Relaxed structures: Li4IClBr2

In Li4IClBr2, every Li atom was replaced by K or Ag. Each began in the structure of Li4IClBr2, and the atoms and the lattice relaxed within its symmetry.

Li4IClBr2 (I-4), relaxed in PBEsol (our DFT code):
{"group": "I-4", "cell": {"a": 5.874, "c": 11.579}, "sites": [["Br", "2a", 0, 0, 0], ["Br", "2c", 0, 0.5, 0.25], ["Cl", "2b", 0, 0, 0.5], ["I", "2d", 0, 0.5, 0.75], ["Li", "8g", 0.223, 0.254, 0.3865]]}

Li4IClBr2 (I-4), relaxed in WC (GPAW):
{"group": "I-4", "cell": {"a": 5.915, "c": 11.65}, "sites": [["Br", "2a", 0, 0, 0], ["Br", "2c", 0, 0.5, 0.25], ["Cl", "2b", 0, 0, 0.5], ["I", "2d", 0, 0.5, 0.75], ["Li", "8g", 0.2235, 0.2541, 0.3864]]}

Li4IClBr2 (I-4), relaxed in HISS (our DFT code):
{"group": "I-4", "cell": {"a": 5.901, "c": 11.666}, "sites": [["Br", "2a", 0, 0, 0], ["Br", "2c", 0, 0.5, 0.25], ["Cl", "2b", 0, 0, 0.5], ["I", "2d", 0, 0.5, 0.75], ["Li", "8g", 0.223, 0.254, 0.3864]]}

Li4IClBr2 (I-4), relaxed in HSE06 (VASP):
{"group": "I-4", "cell": {"a": 5.917, "c": 11.713}, "sites": [["Br", "2a", 0, 0, 0], ["Br", "2c", 0, 0.5, 0.25], ["Cl", "2b", 0, 0, 0.5], ["I", "2d", 0, 0.5, 0.75], ["Li", "8g", 0.2234, 0.2539, 0.3862]]}

Li4IClBr2 (I-4), relaxed in LDA (SIESTA):
{"group": "I-4", "cell": {"a": 5.803, "c": 11.375}, "sites": [["Br", "2a", 0, 0, 0], ["Br", "2c", 0, 0.5, 0.25], ["Cl", "2b", 0, 0, 0.5], ["I", "2d", 0, 0.5, 0.75], ["Li", "8g", 0.2226, 0.2544, 0.3867]]}

K4IClBr2 (I-4), relaxed in WC (GPAW):
{"group": "I-4", "cell": {"a": 7.452, "c": 14.295}, "sites": [["Br", "2a", 0, 0, 0], ["Br", "2c", 0, 0.5, 0.25], ["Cl", "2b", 0, 0, 0.5], ["I", "2d", 0, 0.5, 0.75], ["K", "8g", 0.228, 0.2543, 0.3853]]}

K4IClBr2 (I-4), relaxed in r2SCAN (our DFT code):
{"group": "I-4", "cell": {"a": 7.541, "c": 14.282}, "sites": [["Br", "2a", 0, 0, 0], ["Br", "2c", 0, 0.5, 0.25], ["Cl", "2b", 0, 0, 0.5], ["I", "2d", 0, 0.5, 0.75], ["K", "8g", 0.2278, 0.2548, 0.3856]]}

K4IClBr2 (I-4), relaxed in HSE06 (VASP):
{"group": "I-4", "cell": {"a": 7.536, "c": 14.54}, "sites": [["Br", "2a", 0, 0, 0], ["Br", "2c", 0, 0.5, 0.25], ["Cl", "2b", 0, 0, 0.5], ["I", "2d", 0, 0.5, 0.75], ["K", "8g", 0.2281, 0.2543, 0.3848]]}

Ag4IClBr2 (I-4), relaxed in WC (GPAW):
{"group": "I-4", "cell": {"a": 6.184, "c": 12.263}, "sites": [["Ag", "8g", 0.2355, 0.2496, 0.3819], ["Br", "2a", 0, 0, 0], ["Br", "2c", 0, 0.5, 0.25], ["Cl", "2b", 0, 0, 0.5], ["I", "2d", 0, 0.5, 0.75]]}

Ag4IClBr2 (I-4), relaxed in r2SCAN (our DFT code):
{"group": "I-4", "cell": {"a": 6.292, "c": 12.4}, "sites": [["Ag", "8g", 0.2355, 0.2498, 0.3819], ["Br", "2a", 0, 0, 0], ["Br", "2c", 0, 0.5, 0.25], ["Cl", "2b", 0, 0, 0.5], ["I", "2d", 0, 0.5, 0.75]]}

Ag4IClBr2 (I-4), relaxed in HISS (our DFT code):
{"group": "I-4", "cell": {"a": 6.314, "c": 12.549}, "sites": [["Ag", "8g", 0.2362, 0.2502, 0.3812], ["Br", "2a", 0, 0, 0], ["Br", "2c", 0, 0.5, 0.25], ["Cl", "2b", 0, 0, 0.5], ["I", "2d", 0, 0.5, 0.75]]}

Ag4IClBr2 (I-4), relaxed in HSE06 (VASP):
{"group": "I-4", "cell": {"a": 6.317, "c": 12.608}, "sites": [["Ag", "8g", 0.237, 0.2495, 0.3808], ["Br", "2a", 0, 0, 0], ["Br", "2c", 0, 0.5, 0.25], ["Cl", "2b", 0, 0, 0.5], ["I", "2d", 0, 0.5, 0.75]]}

Ag4IClBr2 (I-4), relaxed in LDA (SIESTA):
{"group": "I-4", "cell": {"a": 6.113, "c": 12.085}, "sites": [["Ag", "8g", 0.2326, 0.2508, 0.3833], ["Br", "2a", 0, 0, 0], ["Br", "2c", 0, 0.5, 0.25], ["Cl", "2b", 0, 0, 0.5], ["I", "2d", 0, 0.5, 0.75]]}
